Relaxed structures: Sn3SbBi3

The amount of Al in Sn3SbBi3 was varied, by putting it in place of one Sn atom (site 2 of 3) in cells of 28 and 14 atoms. In each cell the atoms and the lattice relaxed.

Sn3SbBi3 (P-1), relaxed in HSE06:
{"group": "P-1", "cell": {"a": 7.028, "b": 7.037, "c": 9.328, "alpha": 73.45, "beta": 89.92, "gamma": 77.68}, "sites": [["Bi", "2i", 0.0604, 0.3139, 0.4271], ["Bi", "2i", 0.2421, 0.2556, 0.0009], ["Bi", "2i", 0.3927, 0.5312, 0.7132], ["Sb", "2i", 0.319, 0.8955, 0.8528], ["Sn", "2i", 0.092, 0.949, 0.2928], ["Sn", "2i", 0.1884, 0.6251, 0.1341], ["Sn", "2i", 0.4786, 0.1553, 0.5852]]}

Sn3SbBi3 (P-1), relaxed in HSE12s:
{"group": "P-1", "cell": {"a": 7.029, "b": 7.032, "c": 9.322, "alpha": 106.67, "beta": 90.0, "gamma": 102.28}, "sites": [["Bi", "2i", 0.0559, 0.6867, 0.4279], ["Bi", "2i", 0.2454, 0.7448, 0.0007], ["Bi", "2i", 0.3968, 0.4684, 0.7129], ["Sb", "2i", 0.3154, 0.1046, 0.8531], ["Sn", "2i", 0.0964, 0.0497, 0.2913], ["Sn", "2i", 0.1842, 0.376, 0.1348], ["Sn", "2i", 0.474, 0.844, 0.5849]]}

Al substituting for Sn (site 2 of 3) in Sn3SbBi3 (P-1), 8.33% Al, relaxed in r2SCAN:
28
Lattice="-5.606 -6.8593 -0.0058 4.567 -0.5617 8.857 -8.5359 6.7613 0.2431" pbc="T T T"
Bi -4.888 -1.724 0.059
Bi -12.017 -1.759 0.21
Bi -9.249 1.659 0.216
Sn -4.984 1.136 1.302
Sb -7.696 -2.361 1.447
Sn -12.089 1.09 1.446
Sb -9.217 4.612 1.587
Bi -3.597 -2.922 2.672
Sn -7.558 0.421 2.737
Sn -0.546 0.633 2.662
Bi -4.924 3.896 2.73
Al -6.354 -3.482 3.671
Bi -3.376 0.084 3.906
Sn -7.809 3.293 3.884
Bi -10.425 0.055 4.015
Bi 0.844 -0.697 5.076
Sn -1.78 -3.953 5.215
Bi -6.215 -0.919 5.16
Sn -3.09 2.889 5.256
Bi -4.705 -4.512 6.319
Sn -1.996 -1.102 6.387
Sn -9.056 -1.167 6.492
Bi -6.041 2.197 6.464
Sb -0.322 -5.188 7.53
Sn 2.509 -1.81 7.636
Sb -1.867 1.632 7.694
Sn -4.549 -1.783 7.848
Bi 2.383 1.108 8.842

Al substituting for Sn (site 2 of 3) in Sn3SbBi3 (P-1), 8.33% Al, relaxed in PBEsol:
28
Lattice="-5.4472 -6.8573 -0.1057 4.4804 -0.4675 8.927 -8.1725 6.6635 0.2069" pbc="T T T"
Bi -8.848 1.294 0.197
Sn -3.572 -5.319 1.144
Sn -4.89 1.424 1.281
Sb -7.295 -2.724 1.388
Sb -8.783 4.227 1.553
Sn -0.469 0.304 2.639
Bi -3.491 -2.6 2.651
Sn -7.192 0.055 2.66
Bi -4.721 4.205 2.751
Al -5.988 -3.893 3.675
Bi -10.074 0.341 3.884
Bi -3.307 0.436 3.868
Sn -7.328 2.881 3.871
Bi 0.925 -0.965 5.137
Sn -1.771 -3.52 5.155
Bi -5.874 -1.254 5.164
Sn -3.015 3.225 5.234
Bi -4.478 -4.777 6.164
Sn -8.73 -0.85 6.416
Sn -1.945 -0.73 6.396
Bi -5.707 1.849 6.403
Sb -0.358 -4.803 7.514
Sb -1.785 1.99 7.73
Sn -4.212 -2.078 7.835
Sn -5.572 4.603 7.854
Bi -7.148 -2.005 8.944
Bi -0.281 -1.918 8.869
Bi 2.437 0.874 8.946

Al substituting for Sn (site 2 of 3) in Sn3SbBi3 (P-1), 8.33% Al, relaxed in HSE06:
28
Lattice="-5.5967 -6.8077 -0.0478 4.5959 -0.533 8.8447 -8.5289 6.7179 0.2304" pbc="T T T"
Bi -4.883 -1.695 0.05
Bi -11.997 -1.73 0.17
Bi -9.252 1.647 0.18
Sn -4.969 1.166 1.272
Sb -7.694 -2.371 1.391
Sn -12.101 1.116 1.399
Sb -9.199 4.587 1.567
Bi -3.577 -2.856 2.629
Sn -7.517 0.376 2.714
Sn -0.536 0.595 2.689
Bi -4.924 3.911 2.718
Al -6.319 -3.464 3.58
Sn -7.805 3.254 3.832
Bi -3.379 0.13 3.89
Bi -10.4 0.11 3.951
Bi -6.191 -0.943 5.126
Bi 0.877 -0.707 5.063
Sn -1.763 -3.886 5.213
Sn -3.036 2.918 5.253
Bi -4.672 -4.483 6.275
Sn -1.974 -1.029 6.332
Sn -9.049 -1.088 6.415
Bi -5.989 2.165 6.422
Sb -0.264 -5.104 7.481
Sn 2.543 -1.824 7.628
Sb -1.853 1.663 7.685
Sn -4.497 -1.757 7.814
Bi 2.413 1.109 8.796

Al substituting for Sn (site 2 of 3) in Sn3SbBi3 (P-1), 8.33% Al, relaxed in HSE12s:
28
Lattice="-5.5909 -6.8082 -0.0383 4.5838 -0.5392 8.8385 -8.5225 6.7199 0.2341" pbc="T T T"
Bi -4.875 -1.702 0.054
Bi -11.988 -1.736 0.183
Bi -9.242 1.652 0.183
Sn -4.967 1.155 1.279
Sb -7.687 -2.356 1.4
Sn -12.082 1.109 1.409
Sb -9.196 4.592 1.571
Bi -3.577 -2.868 2.635
Sn -7.521 0.391 2.719
Sn -0.538 0.601 2.681
Bi -4.916 3.899 2.714
Al -6.323 -3.456 3.592
Sn -7.798 3.267 3.837
Bi -3.374 0.117 3.892
Bi -10.394 0.094 3.965
Bi -6.191 -0.929 5.127
Bi 0.866 -0.7 5.061
Sn -1.76 -3.901 5.209
Sn -3.046 2.903 5.253
Bi -4.672 -4.479 6.283
Sn -1.977 -1.047 6.338
Sn -9.038 -1.103 6.427
Bi -5.998 2.176 6.43
Sb -0.276 -5.118 7.486
Sn 2.532 -1.814 7.624
Sb -1.852 1.65 7.68
Sn -4.507 -1.756 7.815
Bi 2.399 1.114 8.796

Al substituting for Sn (site 2 of 3) in Sn3SbBi3 (P-1), 16.7% Al, relaxed in r2SCAN:
14
Lattice="7.0232 0.0071 -0.1247 -1.4976 6.7976 0.1041 -2.4919 -0.6218 8.9682" pbc="T T T"
Bi 0.623 5.091 0.089
Sn 2.079 1.146 1.184
Sb 4.878 4.594 1.375
Sn -0.515 0.632 2.673
Bi 1.965 3.855 2.683
Al -0.788 3.38 3.658
Bi 3.677 0.08 3.775
Sn 3.936 2.877 5.12
Bi -0.664 5.959 5.141
Bi 0.95 2.29 6.266
Sn 3.544 5.659 6.369
Sb -1.794 1.601 7.64
Sn 0.992 4.993 7.813
Bi 2.353 1.123 8.849

Al substituting for Sn (site 2 of 3) in Sn3SbBi3 (P-1), 16.7% Al, relaxed in PBEsol:
14
Lattice="6.781 -0.0653 -0.1324 -1.5163 6.8789 0.1004 -2.4119 -0.6075 8.8292" pbc="T T T"
Bi 0.594 5.388 0.268
Sb 4.575 4.312 1.183
Sn 2.06 1.403 1.416
Sn -0.6 0.353 2.314
Bi 1.858 4.122 2.894
Al -0.865 3.034 3.43
Bi 3.619 0.329 3.91
Bi -0.763 5.764 4.862
Sn 3.808 3.167 5.244
Bi 0.826 2.07 5.859
Sn 3.448 5.963 6.519
Sn 0.858 4.771 7.429
Sb -1.686 1.909 7.747
Bi 2.238 0.857 8.505

Al substituting for Sn (site 2 of 3) in Sn3SbBi3 (P-1), 16.7% Al, relaxed in HSE06:
14
Lattice="7.0843 -0.0062 -0.0312 -1.5212 6.6852 0.1502 -2.3938 -0.5199 8.9334" pbc="T T T"
Bi 0.621 5.024 0.199
Sn 2.105 1.19 1.21
Sb 4.891 4.516 1.468
Sn -0.445 0.562 2.725
Bi 1.969 3.876 2.76
Al -0.801 3.304 3.575
Bi 3.741 0.18 3.833
Bi -0.607 5.809 5.18
Sn 4.089 2.929 5.277
Bi 1.098 2.254 6.313
Sn 3.601 5.697 6.426
Sb -1.679 1.683 7.643
Sn 1.108 4.924 7.901
Bi 2.493 1.165 8.856

Al substituting for Sn (site 2 of 3) in Sn3SbBi3 (P-1), 16.7% Al, relaxed in HSE12s:
14
Lattice="7.0685 -0.0055 -0.0472 -1.5176 6.6958 0.1417 -2.4087 -0.5366 8.9313" pbc="T T T"
Bi 0.621 5.02 0.181
Sn 2.1 1.174 1.202
Sb 4.884 4.533 1.449
Sn -0.457 0.576 2.718
Bi 1.968 3.86 2.738
Al -0.801 3.323 3.584
Bi 3.729 0.152 3.82
Sn 4.057 2.904 5.245
Bi -0.618 5.837 5.169
Bi 1.071 2.262 6.306
Sn 3.59 5.675 6.408
Sb -1.699 1.659 7.634
Sn 1.085 4.937 7.882
Bi 2.465 1.162 8.846
